Relaxed structures: Ti3SeTe5

Shear strain was applied to Ti3SeTe5 between [1-100] and [11-20]. The strain is the decrease of the right angle between them, in hundredths of a radian. Only the atoms relaxed in the strained cells.

Ti3SeTe5 (P3m1), relaxed in r2SCAN+D3(BJ) (VASP):
{"group": "P3m1", "cell": {"a": 3.727, "c": 19.613}, "sites": [["Se", "1a", 0, 0, 0.918], ["Te", "1a", 0, 0, 0.2452], ["Te", "1a", 0, 0, 0.5847], ["Te", "1c", "2/3", "1/3", 0.0785], ["Te", "1c", "2/3", "1/3", 0.4206], ["Te", "1c", "2/3", "1/3", 0.7602], ["Ti", "1b", "1/3", "2/3", 0.3328], ["Ti", "1b", "1/3", "2/3", 0.6723], ["Ti", "1b", "1/3", "2/3", 0.9878]]}

Ti3SeTe5 (P3m1), +1.5% shear strain between [1-100] and [11-20], relaxed in r2SCAN+D3(BJ) (VASP):
9
Lattice="3.242 1.8879 0 -3.214 1.8395 0 0 0 19.6181" pbc="T T T"
Te 1.09 1.874 1.539
Te 0.028 3.72 4.809
Ti -1.062 1.855 6.528
Te 1.09 1.878 8.251
Te 0.028 3.725 11.472
Ti -1.062 1.859 13.19
Te 1.09 1.882 14.914
Se 0.028 3.717 18.009
Ti -1.062 1.853 19.378

Ti3SeTe5 (P3m1), +1.5% shear strain between [1-100] and [11-20], relaxed in rev-vdW-DF2 (VASP):
9
Lattice="3.2269 1.8791 0 -3.1991 1.8309 0 0 0 19.3896" pbc="T T T"
Te 1.085 1.866 1.578
Te 0.028 3.703 4.704
Ti -1.057 1.847 6.444
Te 1.085 1.87 8.189
Te 0.028 3.707 11.287
Ti -1.057 1.85 13.028
Te 1.085 1.874 14.773
Se 0.028 3.7 17.772
Ti -1.057 1.845 19.172

Ti3SeTe5 (P3m1), +3% shear strain between [1-100] and [11-20], relaxed in r2SCAN+D3(BJ) (VASP):
9
Lattice="3.2559 1.9121 0 -3.2 1.8153 0 0 0 19.6181" pbc="T T T"
Te 1.104 1.888 1.54
Te 0.056 3.713 4.81
Ti -1.048 1.847 6.529
Te 1.104 1.893 8.251
Te 0.056 3.718 11.471
Ti -1.048 1.851 13.189
Te 1.104 1.897 14.912
Se 0.056 3.71 18.009
Ti -1.049 1.847 19.378

Ti3SeTe5 (P3m1), +3% shear strain between [1-100] and [11-20], relaxed in rev-vdW-DF2 (VASP):
9
Lattice="3.2409 1.9032 0 -3.1852 1.8068 0 0 0 19.3896" pbc="T T T"
Te 1.099 1.875 1.578
Te 0.056 3.695 4.706
Ti -1.043 1.838 6.445
Te 1.099 1.884 8.19
Te 0.056 3.705 11.286
Ti -1.043 1.847 13.027
Te 1.099 1.893 14.772
Se 0.056 3.688 17.772
Ti -1.044 1.834 19.172

Ti3SeTe5 (P3m1), +4.5% shear strain between [1-100] and [11-20], relaxed in r2SCAN+D3(BJ) (VASP):
9
Lattice="3.2699 1.9363 0 -3.1861 1.7911 0 0 0 19.6181" pbc="T T T"
Te 1.117 1.896 1.539
Te 0.085 3.707 4.811
Ti -1.033 1.839 6.53
Te 1.119 1.908 8.252
Te 0.084 3.717 11.471
Ti -1.034 1.847 13.189
Te 1.118 1.917 14.912
Se 0.084 3.698 18.009
Ti -1.036 1.835 19.377

Ti3SeTe5 (P3m1), +4.5% shear strain between [1-100] and [11-20], relaxed in rev-vdW-DF2 (VASP):
9
Lattice="3.2548 1.9273 0 -3.1713 1.7828 0 0 0 19.3896" pbc="T T T"
Te 1.113 1.883 1.579
Te 0.084 3.687 4.707
Ti -1.029 1.83 6.446
Te 1.113 1.898 8.19
Te 0.084 3.705 11.286
Ti -1.029 1.845 13.026
Te 1.112 1.915 14.771
Se 0.084 3.675 17.772
Ti -1.031 1.821 19.171
